Relaxed structures: Y3Pt12Ga

One point defect at a time was put into Y3Pt12Ga: Pt vacancy (site 1 of 5); Pt vacancy (site 4 of 5); H interstitial. The perfect cell has 32 atoms. Its lattice was held, and the atoms relaxed.

Y3Pt12Ga (P4/mmm), relaxed in r2SCAN:
{"group": "P4/mmm", "cell": {"a": 4.068, "c": 16.091}, "sites": [["Ga", "1b", 0, 0, 0.5], ["Pt", "1c", 0.5, 0.5, 0], ["Pt", "1d", 0.5, 0.5, 0.5], ["Pt", "2h", 0.5, 0.5, 0.2578], ["Pt", "4i", 0, 0.5, 0.1284], ["Pt", "4i", 0, 0.5, 0.3864], ["Y", "1a", 0, 0, 0], ["Y", "2g", 0, 0, 0.256]]}

Y3Pt12Ga (P4/mmm), relaxed in PBEsol:
{"group": "P4/mmm", "cell": {"a": 4.035, "c": 15.989}, "sites": [["Ga", "1b", 0, 0, 0.5], ["Pt", "1c", 0.5, 0.5, 0], ["Pt", "1d", 0.5, 0.5, 0.5], ["Pt", "2h", 0.5, 0.5, 0.257], ["Pt", "4i", 0, 0.5, 0.1281], ["Pt", "4i", 0, 0.5, 0.3853], ["Y", "1a", 0, 0, 0], ["Y", "2g", 0, 0, 0.2553]]}

A neutral Pt vacancy (site 1 of 5) in Y3Pt12Ga (P4/mmm), 32-atom cell, relaxed in r2SCAN:
{"group": "I4/mmm", "cell": {"a": 5.752, "c": 32.181}, "sites": [["Ga", "4d", 0, 0.5, 0.25], ["Pt", "2b", 0, 0, 0.5], ["Pt", "4e", 0, 0, 0.1282], ["Pt", "4e", 0, 0, 0.2498], ["Pt", "4e", 0, 0, 0.37], ["Pt", "16m", 0.2492, 0.2492, 0.0643], ["Pt", "16m", 0.2499, 0.2499, 0.1933], ["Y", "4c", 0, 0.5, 0], ["Y", "8g", 0, 0.5, 0.128]]}

A neutral Pt vacancy (site 1 of 5) in Y3Pt12Ga (P4/mmm), 32-atom cell, relaxed in PBEsol:
{"group": "I4/mmm", "cell": {"a": 5.707, "c": 31.979}, "sites": [["Ga", "4d", 0, 0.5, 0.25], ["Pt", "2b", 0, 0, 0.5], ["Pt", "4e", 0, 0, 0.128], ["Pt", "4e", 0, 0, 0.2499], ["Pt", "4e", 0, 0, 0.3704], ["Pt", "16m", 0.2494, 0.2494, 0.0642], ["Pt", "16m", 0.2498, 0.2498, 0.1928], ["Y", "4c", 0, 0.5, 0], ["Y", "8g", 0, 0.5, 0.1276]]}

A neutral Pt vacancy (site 4 of 5) in Y3Pt12Ga (P4/mmm), 32-atom cell, relaxed in r2SCAN:
31
Lattice="-4.0676 4.0676 0 -4.0676 -4.0676 0 4.0676 0 16.0905" pbc="T T T"
Pt -6.027 2.034 0.027
Pt -2.109 2.034 0.027
Y -4.068 -3.974 0.058
Y -4.068 -0.093 0.058
Pt -6.101 0 2.066
Pt -2.034 0 2.066
Pt -4.068 2.034 2.068
Pt -1.952 -2.034 4.121
Y -4.068 -0.1 4.06
Y 0 0.1 4.06
Pt -2.116 2.034 4.121
Pt -4.068 -2.034 6.204
Pt -6.101 0 6.176
Pt -2.034 0 6.176
Pt -4.068 2.034 6.213
Pt -2.025 -2.034 8.031
Ga -4.068 0.008 8.041
Ga 0 -0.008 8.041
Pt -2.043 2.034 8.031
Pt 0 -2.034 9.884
Pt -2.034 0 9.872
Pt 2.034 0 9.872
Pt 0 2.034 9.856
Pt -2.029 -2.034 11.953
Y -4.068 -0.007 11.982
Y 0 0.007 11.982
Pt -2.039 2.034 11.953
Pt 0 -2.034 14.045
Pt 0 2.034 14.03
Pt -2.034 0 14.064
Pt 2.034 0 14.064

A neutral Pt vacancy (site 4 of 5) in Y3Pt12Ga (P4/mmm), 32-atom cell, relaxed in PBEsol:
31
Lattice="-4.0353 4.0353 0 -4.0353 -4.0353 0 4.0353 0 15.9895" pbc="T T T"
Pt -5.975 2.018 0.023
Pt -2.095 2.018 0.023
Y -4.035 -3.939 0.061
Y -4.035 -0.097 0.061
Pt -6.053 0 2.048
Pt -2.018 0 2.048
Pt -4.035 2.018 2.05
Y -4.035 -0.105 4.02
Y 0 0.105 4.02
Pt -1.932 -2.018 4.089
Pt -2.103 2.018 4.089
Pt -4.035 -2.018 6.149
Pt -6.053 0 6.122
Pt -2.018 0 6.122
Pt -4.035 2.018 6.154
Pt -2.009 -2.018 7.981
Ga -4.035 0.007 7.988
Ga 0 -0.007 7.988
Pt -2.026 2.018 7.981
Pt 0 -2.018 9.837
Pt -2.018 0 9.828
Pt 2.018 0 9.828
Pt 0 2.018 9.813
Pt -2.014 -2.018 11.888
Y -4.035 -0.006 11.917
Y 0 0.006 11.917
Pt -2.021 2.018 11.888
Pt 0 2.018 13.95
Pt 0 -2.018 13.961
Pt -2.018 0 13.979
Pt 2.018 0 13.979

A neutral H interstitial in Y3Pt12Ga (P4/mmm), 32-atom cell, relaxed in r2SCAN:
33
Lattice="-4.0676 4.0676 0 -4.0676 -4.0676 0 4.0676 0 16.0905" pbc="T T T"
Y -4.037 -4.037 0.002
Pt -6.048 -1.981 0.016
Pt -1.988 -1.988 0.005
Y -4.006 0.062 0.014
Pt -3.951 -2.009 2.059
Pt -1.984 0.042 2.107
Pt -6.076 0.117 2.059
Pt -4.026 2.083 2.107
H -5.425 -1.357 2.796
Pt -1.99 -1.99 4.201
Y -4.03 0.037 4.18
Y 0.039 0.039 4.178
Pt -2.035 2.032 4.293
Pt -4.023 -1.998 6.278
Pt -6.065 0.044 6.278
Pt -1.998 0.026 6.284
Pt -4.042 2.07 6.284
Pt -1.996 -1.996 8.108
Ga -4.03 0.037 8.103
Ga 0.04 0.04 8.1
Pt -1.994 2.074 8.095
Pt 0.043 -1.992 9.918
Pt -1.992 0.043 9.918
Pt 2.074 0.038 9.921
Pt 0.038 2.074 9.921
Pt -1.992 -1.992 11.977
Y -4.022 0.045 12.006
Y 0.041 0.041 12.006
Pt -1.99 2.078 11.981
Pt 0.045 -1.987 14.05
Pt -1.987 0.045 14.05
Pt 2.078 0.046 14.043
Pt 0.046 2.078 14.043

A neutral H interstitial in Y3Pt12Ga (P4/mmm), 32-atom cell, relaxed in PBEsol:
33
Lattice="-4.0353 4.0353 0 -4.0353 -4.0353 0 4.0353 0 15.9895" pbc="T T T"
Y -3.996 -3.996 0.007
Pt -5.996 -1.961 0.016
Pt -1.963 -1.963 0.009
Y -3.97 0.065 0.017
Pt -3.917 -1.985 2.049
Pt -6.02 0.118 2.049
Pt -1.964 0.044 2.092
Pt -3.991 2.071 2.092
H -5.494 -1.459 2.668
Y -4.005 0.031 4.141
Y 0.043 0.043 4.147
Pt -1.971 -1.971 4.168
Pt -2.017 2.018 4.258
Pt -3.991 -1.98 6.227
Pt -6.016 0.044 6.227
Pt -1.982 0.026 6.23
Pt -4.01 2.053 6.23
Pt -1.978 2.057 8.047
Pt -1.978 -1.978 8.061
Ga -3.995 0.041 8.055
Ga 0.041 0.041 8.051
Pt 0.045 -1.973 9.877
Pt -1.973 0.045 9.877
Pt 2.062 0.041 9.877
Pt 0.041 2.062 9.877
Pt -1.971 -1.971 11.916
Y -3.986 0.049 11.944
Y 0.046 0.046 11.944
Pt -1.969 2.066 11.919
Pt 0.051 -1.966 13.969
Pt -1.966 0.051 13.969
Pt 2.068 0.052 13.963
Pt 0.052 2.068 13.963
